Relaxed structures from a DFT study of P on F's site in MgF2 (P42/mnm)

They can include metastable forms and reference structures, such as a clean host or a free molecule. Learned potentials proposed many of the starting structures, and made any amorphous part.

A periodic cell (F127Mg64P, charge +4), relaxed in r2SCAN:
192
Lattice="-9.2388 -9.2388 0 9.2388 -9.2388 0 0 -9.2388 12.1788" pbc="T T T"
F -6.024 -10.559 0.048
F 1.444 -7.894 0.009
F -3.247 -7.844 0.013
F 3.233 -6.019 0.01
Mg 0.022 -4.648 0.004
F -1.489 -1.571 0.048
F 3.115 -15.186 0.055
F 1.375 -3.13 0.062
F 1.555 -12.741 0.194
P 1.799 -17.502 1.282
F -0.721 -17.627 1.501
Mg -2.35 -16.168 1.527
F 0.646 -14.924 1.497
F -3.72 -14.832 1.488
Mg 2.335 -14.163 1.53
F -5.43 -12.984 1.528
F 3.806 -12.96 1.512
F -0.925 -12.941 1.514
Mg -6.779 -11.697 1.531
Mg 6.85 -11.721 1.532
Mg -2.323 -11.534 1.518
Mg 2.355 -11.367 1.516
F 5.5 -10.265 1.52
F 0.86 -10.202 1.514
F -3.768 -10.104 1.523
F -0.901 -8.338 1.516
F 3.807 -8.349 1.489
Mg 2.342 -6.954 1.512
Mg -2.266 -6.944 1.517
F -3.733 -5.583 1.52
F 0.945 -5.53 1.524
F -0.919 -3.764 1.525
F -7.924 -9.793 1.567
F -5.876 -8.408 1.562
F 1.436 -17.105 2.796
F 1.549 -12.74 2.83
F -3.092 -17.208 3.018
F -1.457 -15.309 3.047
F 3.157 -15.144 2.992
F -3.189 -12.472 3.044
F -7.862 -12.369 2.994
F 7.776 -10.73 2.984
F -5.973 -10.627 3.022
F -1.443 -10.623 3.039
Mg -0.006 -9.241 3.04
F -3.251 -7.85 3.016
F 1.442 -7.891 3.016
F -1.421 -6.021 3.045
F 3.25 -6.036 3.017
Mg 0.016 -4.64 3.042
Mg -4.582 -13.898 3.053
Mg -0.166 -13.877 3.082
Mg 4.765 -13.934 3.135
F 6.042 -12.535 3.094
F 3.214 -10.663 3.07
Mg 4.644 -9.273 3.052
Mg -0.314 -18.553 3.226
Mg -4.475 -9.346 3.182
F 0.912 -19.319 4.488
F 3.707 -17.541 4.492
F 0.898 -14.827 4.491
F -5.512 -12.93 4.523
F 8.359 -12.938 4.546
F 0.903 -10.245 4.505
F -0.894 -8.344 4.546
F 3.763 -8.33 4.538
Mg 2.338 -6.938 4.532
F 0.939 -5.528 4.536
F -0.881 -17.491 4.644
Mg -2.352 -16.173 4.621
F -3.706 -14.792 4.551
F 5.518 -14.844 4.636
F 3.739 -12.99 4.555
F -0.862 -12.933 4.586
Mg -2.275 -11.565 4.598
Mg 2.352 -11.582 4.606
Mg 6.927 -11.599 4.612
Mg -6.922 -11.549 4.572
F 5.543 -10.196 4.554
Mg -2.275 -6.953 4.577
Mg 2.435 -16.044 4.662
F -3.677 -10.186 4.671
F -1.366 -19.847 6.048
F -6.005 -15.243 6.039
F 1.43 -7.868 6.032
F 3.204 -19.838 6.063
Mg 4.625 -18.475 6.145
F -3.197 -17.117 6.104
F 1.467 -17.063 6.056
F -1.39 -15.253 6.086
Mg -9.214 -13.86 6.067
Mg 0.016 -13.88 6.124
Mg -4.603 -13.848 6.065
F -3.171 -12.482 6.094
F 1.437 -12.51 6.076
F 6.044 -12.474 6.109
F -7.824 -12.443 6.066
F -1.361 -10.642 6.093
F 3.22 -10.645 6.092
Mg 0.028 -9.253 6.053
Mg 4.632 -9.259 6.079
F -3.215 -7.855 6.074
F -1.389 -6.006 6.065
Mg 0.056 -18.459 6.158
F 3.247 -15.212 6.167
Mg 4.647 -13.835 6.154
Mg -6.913 -16.164 7.526
F -0.861 -22.147 7.576
Mg -2.283 -20.774 7.609
Mg 2.334 -20.794 7.599
F -3.722 -19.414 7.604
F 0.946 -19.399 7.632
F -5.523 -17.555 7.579
F -0.862 -17.561 7.644
F 3.721 -17.57 7.632
Mg -2.289 -16.182 7.62
Mg 6.936 -16.151 7.574
F -8.32 -14.785 7.593
F -3.689 -14.787 7.566
F 0.931 -14.79 7.625
F 5.515 -14.768 7.645
F -5.495 -12.921 7.574
F -0.863 -12.933 7.631
F 3.712 -12.902 7.64
Mg -2.256 -11.534 7.609
Mg 2.303 -11.544 7.626
F -3.682 -10.16 7.631
F 0.925 -10.147 7.588
F -0.871 -8.298 7.569
Mg 2.325 -16.179 7.666
F -5.979 -15.206 9.028
Mg 0.01 -23.086 9.078
F 1.452 -21.753 9.142
F -3.194 -21.717 9.128
F -1.375 -19.879 9.124
F 3.246 -19.89 9.141
Mg -4.643 -18.462 9.075
Mg 4.645 -18.49 9.138
F -7.744 -17.062 9.134
F -3.226 -17.098 9.142
F 6.024 -17.076 9.104
F -1.381 -15.265 9.133
F 7.795 -15.15 9.075
Mg -4.57 -13.85 9.051
Mg 0.03 -13.877 9.144
Mg 4.587 -13.816 9.145
F -3.182 -12.487 9.093
Mg 0.068 -9.191 9.058
Mg 0.037 -18.508 9.161
F 1.448 -17.127 9.179
F 3.219 -15.243 9.166
F 1.365 -12.394 9.179
F -1.351 -10.602 9.217
F 3.124 -10.541 9.187
F 8.365 -17.306 10.406
F -3.71 -19.422 10.544
Mg 6.867 -16.058 10.532
Mg -6.815 -16.021 10.517
F -0.868 -22.159 10.629
Mg -2.291 -20.792 10.615
Mg 2.359 -20.832 10.615
Mg -2.263 -16.197 10.629
F -3.717 -14.85 10.581
Mg -2.319 -11.667 10.609
F 0.877 -24.076 10.71
F 3.74 -22.256 10.659
F 0.905 -19.499 10.712
F 5.571 -19.45 10.656
F -0.887 -17.591 10.662
F 3.812 -17.553 10.698
Mg 2.342 -16.182 10.678
F 0.942 -14.774 10.678
F 5.476 -14.762 10.663
F -0.886 -12.978 10.669
F 3.681 -12.873 10.694
Mg 2.235 -11.476 10.683
F -5.573 -17.527 10.778
F 0.775 -9.917 10.895
Mg 8.419 -18.391 11.887
Mg -0.166 -23.107 12.129
F 3.227 -19.912 12.138
Mg -4.461 -18.579 12.05
F 6.378 -17.364 12.147
Mg -4.485 -13.958 12.089
F -3.214 -12.557 12.143
F -1.486 -24.53 12.152
F -3.209 -21.692 12.166
F -1.454 -19.853 12.172
Mg -0.004 -18.482 12.172
Mg 4.665 -18.544 12.162
F -1.416 -15.266 12.17
Mg 4.614 -13.857 12.156

A periodic cell (F51Mg26P, charge +3, atomic moments summing to 0.6 μB), relaxed in r2SCAN:
78
Lattice="9.2388 0 -3.0447 0 4.6194 -9.1341 4.6194 9.2388 0" pbc="T T T"
F 10.383 13.135 -10.822
F 10.241 8.259 -10.673
F 8.155 5.489 -10.621
Mg 6.949 7.126 -10.552
F 8.391 10.005 -10.608
Mg 11.577 11.389 -10.61
F 10.641 6.039 -9.203
F 7.982 12.426 -9.172
F 12.515 12.452 -9.203
Mg 4.722 4.673 -9.123
P 0.933 4.918 -9.124
F 6.024 6.123 -9.119
F 3.236 7.777 -9.121
F 7.946 7.816 -9.055
Mg 9.362 9.157 -9.09
Mg 4.663 9.256 -9.103
F 6.056 10.694 -9.108
F 10.628 10.66 -9.107
Mg 9.159 4.716 -9.037
F 1.112 3.893 -7.876
F 5.593 3.779 -7.617
F 3.683 5.533 -7.647
F 5.596 8.375 -7.592
F 3.688 10.02 -7.578
F 8.425 10.064 -7.601
F 12.965 10.209 -7.643
Mg 7.138 11.443 -7.624
Mg 11.567 11.59 -7.621
F 8.301 5.552 -7.541
Mg 6.968 6.98 -7.535
F 10.263 8.327 -7.541
Mg 2.535 7.085 -7.449
F 6.018 10.745 -6.162
F 3.25 3.246 -6.143
F 7.903 3.227 -6.119
Mg 9.239 4.639 -6.057
Mg 4.63 4.67 -6.098
F 10.613 6.037 -6.062
F 5.989 6.107 -6.06
Mg 9.326 9.245 -6.058
Mg 4.717 9.272 -6.055
F 10.644 10.713 -6.066
F 7.948 7.827 -5.988
F 3.338 7.864 -5.928
Mg 2.297 2.358 -4.622
Mg 6.92 2.505 -4.628
F 0.922 3.767 -4.579
F 5.582 3.846 -4.571
F 3.696 5.535 -4.567
Mg 11.559 6.776 -4.556
F 8.299 10.148 -4.601
F 12.767 10.107 -4.567
F 10.196 3.684 -4.542
F 8.304 5.481 -4.508
Mg 2.347 6.911 -4.506
Mg 6.929 6.933 -4.532
F 5.61 8.431 -4.484
F 10.392 8.498 -4.352
F 3.324 3.227 -3.172
Mg 4.648 4.693 -3.062
Mg 4.534 9.328 -3.098
F 5.974 1.515 -3.026
F 7.894 3.159 -3.028
Mg 9.274 4.572 -3.031
F 10.602 6.012 -3.013
F 5.989 6.124 -2.96
F 12.565 7.604 -3.018
F 7.875 7.798 -2.968
Mg 9.025 9.317 -3.035
Mg 11.827 9.301 -3.021
F 1.409 1.429 -2.944
F 3.302 7.797 -2.93
Mg 2.485 2.507 -1.645
F 3.666 0.926 -1.46
F 5.562 3.805 -1.519
F 3.66 5.4 -1.503
Mg 7.092 6.768 -1.49
F 5.716 8.51 -1.245

A periodic cell (F127Mg64P, charge +3, atomic moments summing to 0.6 μB), relaxed in r2SCAN:
192
Lattice="-9.2388 -9.2388 0 9.2388 -9.2388 0 0 -9.2388 12.1788" pbc="T T T"
F -1.367 -15.321 -0.001
F 1.408 -12.498 -0.001
F -1.381 -10.674 -0.001
F 3.252 -10.726 -0.001
Mg -4.58 -9.248 -0.001
F 1.453 -7.873 -0.001
F 3.286 -6.086 -0.001
F -8.222 -10.023 1.241
F 5.78 -10.009 1.319
F -1.113 -17.634 1.54
F 0.921 -14.846 1.5
F -3.693 -14.725 1.544
F -5.492 -13.022 1.507
F -0.908 -13.008 1.526
F 3.679 -13.03 1.522
Mg -6.819 -11.698 1.527
Mg 6.945 -11.734 1.548
Mg -2.296 -11.561 1.522
Mg 2.302 -11.591 1.532
F -3.731 -10.163 1.517
F 0.946 -10.167 1.513
F -5.603 -8.344 1.49
F -0.908 -8.35 1.503
Mg -2.302 -6.95 1.518
Mg 2.317 -6.938 1.532
F -3.735 -5.548 1.53
F 0.965 -5.523 1.515
F -0.9 -3.808 1.52
Mg -2.309 -16.002 1.616
F 3.717 -8.364 1.564
Mg 2.461 -16.027 1.67
F 1.348 -17.093 2.938
F -3.223 -12.458 3.038
F 1.422 -12.478 3.049
F -7.885 -12.406 2.994
F -1.386 -10.658 3.029
F 3.311 -10.676 2.996
F 7.881 -10.674 2.972
F -6.072 -10.632 2.988
Mg -4.62 -9.262 3.045
Mg 0.006 -9.248 3.02
F -3.258 -7.836 3.019
F 1.403 -7.841 3.033
F -1.392 -6.04 3.025
F 3.251 -6.039 3.037
F -3.217 -17.037 3.053
F -1.348 -15.273 3.111
Mg -4.616 -13.855 3.081
Mg 0.021 -13.849 3.073
Mg 4.638 -13.848 3.082
F 5.989 -12.428 3.054
Mg 4.645 -9.218 3.083
Mg 0.021 -4.664 3.054
Mg -0.138 -18.392 3.157
F 3.254 -15.244 3.177
F 0.883 -19.344 4.533
F 3.664 -17.605 4.541
F 8.334 -12.955 4.539
F 0.937 -10.149 4.531
F -0.924 -8.347 4.531
Mg -2.313 -6.936 4.539
Mg 2.298 -16.195 4.632
Mg -2.338 -16.137 4.638
F 0.923 -14.79 4.57
F -3.703 -14.746 4.577
F 5.556 -14.744 4.571
F -0.903 -12.956 4.573
F -5.56 -12.933 4.551
F 3.715 -12.932 4.576
Mg -2.301 -11.553 4.556
Mg 6.946 -11.562 4.591
Mg -6.957 -11.528 4.569
Mg 2.329 -11.539 4.565
F -3.714 -10.16 4.551
F 5.58 -10.13 4.553
F 3.715 -8.349 4.576
Mg 2.321 -6.94 4.551
F 0.944 -5.521 4.562
F -0.965 -17.551 4.651
Mg 0.001 -9.254 6.027
F -1.388 -6.018 6.047
F 1.389 -21.677 6.084
F -1.378 -19.894 6.09
Mg -4.614 -18.487 6.106
Mg -0.001 -18.492 6.149
F -3.249 -17.067 6.124
F 1.386 -17.095 6.111
F 5.988 -17.064 6.052
F -6.001 -15.275 6.066
F -1.387 -15.258 6.126
F 3.234 -15.271 6.107
Mg 0.009 -13.858 6.096
Mg -4.627 -13.844 6.085
Mg 4.611 -13.844 6.088
F -3.221 -12.447 6.08
F 1.388 -12.437 6.089
F 6.015 -12.446 6.095
F -1.378 -10.653 6.084
F -6.021 -10.631 6.077
F 3.219 -10.631 6.096
Mg -4.612 -9.249 6.071
F 1.391 -7.859 6.064
Mg 0.008 -4.619 6.077
Mg -6.938 -16.194 7.541
Mg 6.905 -16.136 7.536
F -0.96 -8.31 7.526
F -0.902 -22.196 7.601
Mg -2.3 -20.792 7.618
Mg 2.332 -20.779 7.609
F -3.715 -19.399 7.628
F 0.939 -19.39 7.645
F -5.573 -17.606 7.636
F -0.923 -17.587 7.644
F 3.716 -17.587 7.6
Mg -2.31 -16.176 7.635
Mg 2.322 -16.18 7.623
F -8.316 -14.794 7.601
F 0.945 -14.76 7.611
F -3.68 -14.745 7.603
F 5.538 -14.745 7.596
F -0.9 -12.955 7.638
F -5.52 -12.933 7.598
F 3.683 -12.934 7.625
Mg -2.289 -11.564 7.583
Mg 2.287 -11.531 7.606
F -3.652 -10.129 7.62
F 0.887 -10.109 7.639
F -5.982 -15.246 8.998
Mg -0.131 -9.155 9.018
Mg 0.025 -23.089 9.101
F -3.222 -21.697 9.137
F 1.428 -21.72 9.127
F -1.384 -19.897 9.146
Mg -4.621 -18.5 9.132
Mg 4.65 -18.457 9.091
F 1.405 -17.079 9.141
F 6.025 -17.037 9.121
F 3.252 -15.277 9.137
F 7.895 -15.272 9.065
Mg 0.025 -13.906 9.121
Mg 4.626 -13.856 9.095
Mg -4.6 -13.847 9.092
F -3.246 -12.428 9.12
F 3.313 -19.917 9.178
Mg 0.006 -18.487 9.155
F -7.886 -17.097 9.232
F -3.257 -17.077 9.155
F -1.39 -15.279 9.15
F 1.358 -12.408 9.179
F -1.352 -10.674 9.2
F 3.169 -10.635 9.188
Mg -6.778 -16.031 10.503
F -0.908 -22.25 10.646
Mg 2.3 -20.826 10.645
F 3.724 -17.599 10.608
F 8.13 -17.632 10.635
Mg 2.32 -16.178 10.644
Mg 6.932 -16.002 10.559
F -3.733 -14.787 10.646
F 5.547 -14.726 10.632
Mg -2.29 -11.732 10.624
Mg 2.422 -11.7 10.648
F 0.924 -24.087 10.681
F 3.678 -22.265 10.652
Mg -2.295 -20.801 10.653
F -3.733 -19.402 10.656
F 0.942 -19.402 10.664
F -5.603 -17.585 10.685
F -0.907 -17.588 10.674
Mg -2.301 -16.189 10.657
F 0.966 -14.766 10.661
F -0.896 -13.045 10.654
F 3.749 -13.022 10.668
F 5.783 -19.247 10.853
F 1.016 -10.022 10.932
Mg -4.577 -23.134 12.177
Mg 0.008 -23.101 12.176
F -3.209 -21.709 12.176
F 5.982 -21.728 12.173
F -6.034 -19.892 12.176
Mg 0.013 -18.499 12.178
Mg 4.398 -18.452 12.176
Mg 7.195 -18.443 12.176
P -8.282 -18.208 12.177
F -3.248 -17.064 12.176
F 5.981 -16.988 12.175
F -6.076 -15.344 12.176
F -1.397 -15.284 12.177
Mg -4.634 -13.901 12.177
Mg 0.026 -13.925 12.177
F 1.399 -12.44 12.175
F -1.289 -10.893 12.177

A periodic cell (F51Mg26P, charge +1, atomic moments summing to 0.5 μB), relaxed in r2SCAN:
78
Lattice="9.2388 0 -3.0447 0 4.6194 -9.1341 4.6194 9.2388 0" pbc="T T T"
F 8.276 5.495 -10.694
Mg 6.93 6.896 -10.66
F 10.182 12.931 -10.686
F 10.117 8.367 -10.626
F 8.265 10.197 -10.599
Mg 11.52 11.517 -10.649
Mg 9.235 4.603 -9.179
F 10.604 6.038 -9.156
F 5.935 6.067 -9.162
F 7.78 7.871 -9.182
F 6.008 10.733 -9.175
Mg 4.66 4.548 -9.133
Mg 9.203 9.256 -9.109
F 10.587 10.655 -9.135
F 7.862 12.462 -9.14
F 12.448 12.453 -9.148
Mg 4.683 9.383 -9.04
F 3.516 7.813 -8.863
F 0.93 3.794 -7.693
F 3.621 5.489 -7.672
F 8.264 5.568 -7.723
F 5.534 3.72 -7.619
Mg 11.508 6.936 -7.611
Mg 6.896 6.983 -7.638
F 10.115 8.315 -7.613
F 5.625 8.464 -7.571
F 12.86 10.113 -7.619
F 3.688 10.173 -7.577
F 8.289 10.15 -7.607
Mg 11.518 11.53 -7.627
Mg 6.934 11.59 -7.622
Mg 2.322 6.991 -7.545
Mg 9.062 4.688 -6.202
F 3.205 3.238 -6.107
F 7.787 3.232 -6.132
Mg 4.59 4.641 -6.14
F 10.606 5.92 -6.077
F 5.996 6.048 -6.148
F 7.859 7.814 -6.106
F 3.204 7.867 -6.059
Mg 9.223 9.249 -6.104
Mg 4.608 9.267 -6.056
F 5.964 10.706 -6.139
F 10.591 10.664 -6.093
Mg 2.272 2.291 -4.596
Mg 6.877 2.341 -4.592
F 0.872 3.746 -4.563
F 5.6 3.833 -4.629
F 8.292 5.519 -4.598
F 3.705 5.605 -4.646
Mg 11.511 6.87 -4.577
Mg 6.905 6.957 -4.609
F 5.477 8.276 -4.596
F 10.164 8.297 -4.613
F 8.329 10.122 -4.583
F 12.861 10.132 -4.58
F 3.428 3.281 -3.331
F 5.966 10.513 -3.277
Mg 4.663 4.786 -3.175
F 10.582 5.998 -3.055
F 7.864 7.805 -3.087
F 12.437 7.752 -3.067
Mg 4.575 9.223 -3.081
Mg 9.263 9.159 -3.106
Mg 13.738 9.185 -3.087
F 5.942 1.433 -3.045
F 7.709 3.275 -3.002
Mg 9.084 4.709 -2.974
F 6.044 6.079 -3.023
F 3.211 7.769 -3.024
Mg 3.592 2.623 -1.568
F 3.771 0.781 -1.539
F 5.344 3.61 -1.545
F 3.676 5.425 -1.527
Mg 6.937 7.035 -1.531
F 5.514 8.391 -1.519
P 1.204 2.987 -1.308
F 1.084 1.706 -0.083

A periodic cell (F51Mg26P, charge +4), relaxed in HSE06:
78
Lattice="9.2388 0 -3.0447 0 4.6194 -9.1341 4.6194 9.2388 0" pbc="T T T"
F 10.359 13.143 -10.8
F 8.233 5.513 -10.711
F 10.25 8.28 -10.72
Mg 7.044 7.166 -10.616
F 8.429 10.043 -10.604
Mg 11.603 11.385 -10.636
P 1.742 4.557 -9.153
Mg 4.933 4.81 -9.188
F 10.646 6.023 -9.249
F 6.082 6.261 -9.152
F 12.512 12.473 -9.229
F 7.614 12.749 -9.188
Mg 9.142 4.752 -9.081
F 3.241 7.713 -9.144
F 8.002 7.847 -9.09
Mg 9.433 9.149 -9.113
Mg 4.639 9.2 -9.129
F 6.095 10.672 -9.128
F 10.629 10.689 -9.14
F 5.701 13.024 -7.945
F 3.605 5.466 -7.76
F 5.529 3.761 -7.708
F 8.29 5.572 -7.579
Mg 7.02 7.045 -7.557
F 10.303 8.32 -7.562
F 5.653 8.453 -7.595
F 3.686 9.982 -7.599
F 8.478 10.057 -7.63
F 12.903 10.167 -7.646
Mg 11.567 11.596 -7.645
Mg 2.484 7.084 -7.468
Mg 6.999 11.139 -7.474
F 3.175 3.166 -6.236
F 7.892 3.243 -6.157
F 5.945 6.11 -6.158
Mg 4.6 4.612 -6.139
Mg 9.221 4.662 -6.09
F 10.607 6.044 -6.068
Mg 9.389 9.227 -6.061
F 10.669 10.706 -6.085
F 3.345 7.781 -5.962
F 7.953 7.853 -6.003
Mg 4.648 9.208 -6.031
F 5.913 10.682 -6.033
Mg 6.95 2.493 -4.652
Mg 2.265 2.352 -4.597
F 10.188 3.718 -4.579
F 0.917 3.788 -4.609
F 5.544 3.778 -4.638
F 3.635 5.441 -4.627
Mg 11.576 6.764 -4.569
Mg 6.89 6.941 -4.612
F 8.292 10.128 -4.621
F 8.292 5.523 -4.533
Mg 2.351 6.872 -4.51
F 5.573 8.418 -4.467
F 12.844 10.131 -4.513
F 10.398 8.491 -4.355
F 3.321 3.16 -3.163
F 7.895 3.234 -3.083
Mg 4.604 4.615 -3.126
Mg 9.291 4.608 -3.074
F 5.899 6.056 -3.137
Mg 9.018 9.26 -3.074
Mg 4.492 9.355 -3.08
F 5.999 1.507 -3.02
F 10.609 6.03 -3.029
F 12.576 7.592 -3.029
Mg 11.893 9.313 -3.047
F 1.407 1.404 -2.931
F 3.317 7.778 -2.936
F 7.794 7.764 -2.914
Mg 2.419 2.513 -1.655
Mg 6.945 6.51 -1.673
F 5.635 3.863 -1.553
F 3.638 0.878 -1.457
F 3.672 5.365 -1.529
F 5.661 8.387 -1.206

A periodic cell (F51Mg26P, charge +3, net moment 1 μB), relaxed in HSE06:
78
Lattice="9.2388 0 -3.0447 0 4.6194 -9.1341 4.6194 9.2388 0" pbc="T T T"
Mg 6.813 6.944 -10.665
F 8.285 10.074 -10.663
Mg 11.427 11.415 -10.668
F 10.181 12.943 -10.694
F 8.159 5.416 -10.6
F 10.113 8.147 -10.635
F 10.414 6.165 -9.322
Mg 4.647 4.436 -9.176
F 3.402 7.789 -9.178
F 7.87 7.779 -9.19
Mg 4.599 9.429 -9.222
F 12.408 12.256 -9.161
Mg 9.069 4.39 -9.124
F 10.551 10.566 -9.125
F 5.965 10.753 -9.136
F 7.906 12.324 -9.147
F 5.779 6.169 -8.976
Mg 9.087 9.323 -9.037
P 1.409 6.638 -7.805
F 8.299 5.429 -7.664
F 10.148 8.319 -7.655
F 5.604 3.69 -7.625
F 0.931 3.855 -7.638
F 3.634 5.242 -7.629
Mg 7.131 6.94 -7.62
Mg 4.309 6.978 -7.631
F 5.563 8.421 -7.638
F 3.629 10.056 -7.624
Mg 11.515 11.467 -7.573
Mg 6.919 11.586 -7.612
F 8.215 10.09 -7.529
F 12.893 10.098 -7.537
F 5.775 6.187 -6.305
F 10.618 6.026 -6.174
F 3.256 3.141 -6.092
F 7.882 3.152 -6.092
Mg 4.659 4.45 -6.069
Mg 9.27 4.556 -6.121
F 3.373 7.785 -6.119
F 7.862 7.8 -6.085
F 5.925 10.766 -6.12
Mg 9.241 9.228 -6.048
Mg 4.598 9.402 -6.024
F 10.593 10.644 -6.048
F 3.684 5.531 -4.669
F 8.208 5.505 -4.712
Mg 2.315 2.288 -4.596
Mg 6.933 2.291 -4.554
F 0.944 3.735 -4.625
F 5.638 3.785 -4.556
Mg 11.45 6.873 -4.59
Mg 6.885 7 -4.581
F 10.142 8.317 -4.553
F 5.552 8.429 -4.569
F 8.27 10.094 -4.555
F 8.349 0.916 -4.475
F 10.176 3.67 -4.481
Mg 2.433 7.046 -4.497
F 3.301 3.252 -3.163
Mg 9.032 4.709 -3.171
Mg 4.635 4.688 -3.101
F 10.527 5.928 -3.062
F 5.975 6.108 -3.07
Mg 9.207 9.23 -3.052
F 5.949 1.428 -3.033
F 1.419 1.484 -3.003
F 7.868 3.164 -3.002
F 12.394 7.644 -3.031
F 7.857 7.797 -3.045
F 3.269 7.852 -2.958
Mg 13.621 9.059 -3.033
Mg 4.667 9.287 -2.981
Mg 2.49 2.443 -1.658
F 3.618 5.5 -1.601
F 3.652 0.87 -1.452
F 5.54 3.809 -1.533
Mg 6.912 6.959 -1.54
F 5.586 8.449 -1.417

A periodic cell (F51Mg26P, charge +2), relaxed in HSE06:
78
Lattice="9.2388 0 -3.0447 0 4.6194 -9.1341 4.6194 9.2388 0" pbc="T T T"
F 8.316 5.499 -10.697
Mg 6.987 6.905 -10.657
F 10.135 8.242 -10.716
F 10.239 12.886 -10.669
F 8.281 10.129 -10.589
Mg 11.551 11.475 -10.62
Mg 9.25 4.59 -9.171
F 10.638 6.032 -9.16
F 5.898 6.104 -9.186
F 7.819 7.832 -9.159
Mg 4.719 4.491 -9.12
Mg 9.225 9.217 -9.1
F 10.624 10.598 -9.112
F 6.026 10.747 -9.15
F 7.896 12.438 -9.121
F 12.468 12.434 -9.119
Mg 4.689 9.429 -9.008
F 3.425 7.933 -8.865
F 0.943 3.795 -7.696
F 3.661 5.528 -7.693
F 8.269 5.532 -7.699
F 5.586 3.736 -7.581
Mg 11.457 6.876 -7.566
Mg 6.907 6.97 -7.62
F 10.113 8.298 -7.59
F 5.619 8.447 -7.556
F 8.284 10.127 -7.603
Mg 11.538 11.515 -7.6
Mg 6.953 11.589 -7.609
F 12.937 10.133 -7.55
F 3.746 10.183 -7.501
Mg 2.45 7.049 -7.43
Mg 9.085 4.649 -6.176
F 7.821 3.171 -6.065
F 3.249 3.258 -6.117
Mg 4.623 4.661 -6.123
F 10.583 5.896 -6.054
F 5.985 6.081 -6.103
F 7.851 7.809 -6.082
Mg 9.191 9.241 -6.082
F 10.54 10.668 -6.096
Mg 4.682 9.281 -6.01
F 6.03 10.722 -6.047
F 3.262 7.883 -5.933
Mg 6.812 2.305 -4.571
Mg 2.378 2.388 -4.606
F 5.55 3.805 -4.577
F 8.303 5.483 -4.573
F 3.674 5.558 -4.627
Mg 6.93 6.949 -4.573
F 10.163 8.286 -4.609
F 12.668 9.976 -4.595
F 9.936 3.489 -4.516
F 0.9 3.707 -4.539
Mg 11.476 6.814 -4.54
F 5.577 8.403 -4.473
F 8.271 10.114 -4.495
F 3.355 3.263 -3.159
Mg 4.633 4.79 -3.129
F 12.446 7.696 -3.051
F 7.907 7.761 -3.055
Mg 9.314 9.105 -3.08
Mg 13.699 9.163 -3.087
F 5.894 1.461 -2.984
F 7.775 3.21 -3.049
Mg 9.1 4.666 -2.97
F 10.605 5.909 -3.022
F 6.031 6.079 -3.012
F 3.185 7.656 -3.007
Mg 4.428 9.094 -3.03
F 1.125 1.511 -2.814
F 3.802 0.681 -1.533
F 5.403 3.646 -1.501
F 3.682 5.428 -1.493
Mg 6.965 6.999 -1.513
F 5.532 8.399 -1.531
Mg 3.78 2.54 -1.444
P 1.387 1.961 -1.207

A periodic cell (F51Mg26P, charge +1, net moment 1 μB), relaxed in HSE06:
78
Lattice="9.2388 0 -3.0447 0 4.6194 -9.1341 4.6194 9.2388 0" pbc="T T T"
F 10.18 8.22 -10.676
F 10.236 12.981 -10.668
F 8.356 10.04 -10.647
Mg 11.542 11.459 -10.615
Mg 6.886 7.088 -10.524
F 8.129 5.588 -10.373
P 1.089 5.298 -9.352
Mg 9.287 4.597 -9.101
Mg 4.676 4.657 -9.124
F 5.951 6.143 -9.076
F 10.679 6.063 -9.14
F 3.252 7.835 -9.113
F 7.847 7.89 -9.051
Mg 9.29 9.194 -9.099
Mg 4.65 9.28 -9.098
F 10.625 10.617 -9.123
F 6.038 10.688 -9.145
F 7.934 12.447 -9.126
F 12.455 12.437 -9.143
F 5.584 3.776 -7.616
F 3.757 5.548 -7.585
F 8.348 5.536 -7.584
F 5.562 8.354 -7.591
F 10.205 8.352 -7.558
F 3.715 10.11 -7.582
F 8.338 10.127 -7.621
F 12.946 10.17 -7.64
Mg 6.973 11.548 -7.576
Mg 11.547 11.572 -7.632
Mg 6.959 6.935 -7.547
Mg 2.485 6.999 -7.51
F 0.97 3.598 -7.393
F 3.323 3.195 -6.067
F 7.845 3.252 -6.116
Mg 4.646 4.639 -6.08
Mg 9.246 4.623 -6.082
F 10.632 6.023 -6.086
Mg 4.692 9.266 -6.066
Mg 9.242 9.273 -6.078
F 10.529 10.769 -6.124
F 6.034 6.049 -6.039
F 7.886 7.837 -6.027
F 3.288 7.879 -6.004
F 6.114 10.589 -6.049
F 12.644 10.111 -4.833
Mg 6.861 2.446 -4.659
Mg 2.348 2.337 -4.584
F 10.192 3.7 -4.564
F 3.719 5.561 -4.573
Mg 11.503 6.847 -4.566
F 0.949 3.725 -4.522
F 5.563 3.818 -4.504
F 8.312 5.475 -4.522
Mg 2.331 6.942 -4.531
Mg 6.952 6.932 -4.529
F 5.577 8.359 -4.515
F 10.222 8.364 -4.548
F 8.385 10.162 -4.513
F 1.425 1.442 -3.063
F 3.294 3.267 -3.095
Mg 4.602 9.299 -3.105
Mg 7.962 0.311 -2.993
F 6.207 1.292 -3.021
F 7.875 3.103 -3.038
Mg 9.263 4.552 -3.042
Mg 4.609 4.735 -3.033
F 10.603 5.976 -3.015
F 6 6.131 -2.956
F 12.403 7.712 -3.04
F 3.321 7.771 -2.978
F 7.904 7.792 -3
Mg 9.236 9.202 -3.043
F 3.834 0.965 -1.567
Mg 2.457 2.408 -1.594
F 5.524 3.787 -1.537
F 3.672 5.495 -1.48
Mg 7.064 6.868 -1.471
F 5.853 8.654 -1.412
